Relaxed structures: RuAl

One point defect at a time was put into RuAl: Ru vacancy; Al-on-Ru antisite; N interstitial. The perfect cell has 32 atoms. Its lattice was held, and the atoms relaxed.

A neutral Al-on-Ru antisite in RuAl (Pm-3m), 32-atom cell, relaxed in r2SCAN (VASP):
{"group": "Fm-3m", "cell": {"a": 11.93}, "sites": [["Al", "4a", 0, 0, 0], ["Al", "32f", 0.1241, 0.1241, 0.3759], ["Al", "32f", 0.1303, 0.1303, 0.1303], ["Ru", "4b", 0, 0, 0.5], ["Ru", "8c", 0.25, 0.25, 0.25], ["Ru", "24d", 0, 0.25, 0.25], ["Ru", "24e", 0, 0, 0.2425]]}

A neutral Al-on-Ru antisite in RuAl (Pm-3m), 32-atom cell, relaxed in PBE (VASP):
{"group": "Fm-3m", "cell": {"a": 12.013}, "sites": [["Al", "4a", 0, 0, 0], ["Al", "32f", 0.124, 0.124, 0.376], ["Al", "32f", 0.1302, 0.1302, 0.1302], ["Ru", "4b", 0, 0, 0.5], ["Ru", "8c", 0.25, 0.25, 0.25], ["Ru", "24d", 0, 0.25, 0.25], ["Ru", "24e", 0, 0, 0.2426]]}

A neutral N interstitial in RuAl (Pm-3m), 32-atom cell, relaxed in r2SCAN (VASP):
{"group": "I4/mmm", "cell": {"a": 8.435, "c": 11.93}, "sites": [["Al", "4e", 0, 0, 0.1209], ["Al", "4e", 0, 0, 0.3474], ["Al", "8g", 0, 0.5, 0.1237], ["Al", "16m", 0.2487, 0.2487, 0.126], ["N", "2b", 0, 0, 0.5], ["Ru", "8i", 0, 0.2535, 0], ["Ru", "8j", 0, 0.2478, 0.5], ["Ru", "16n", 0, 0.254, 0.2482]]}
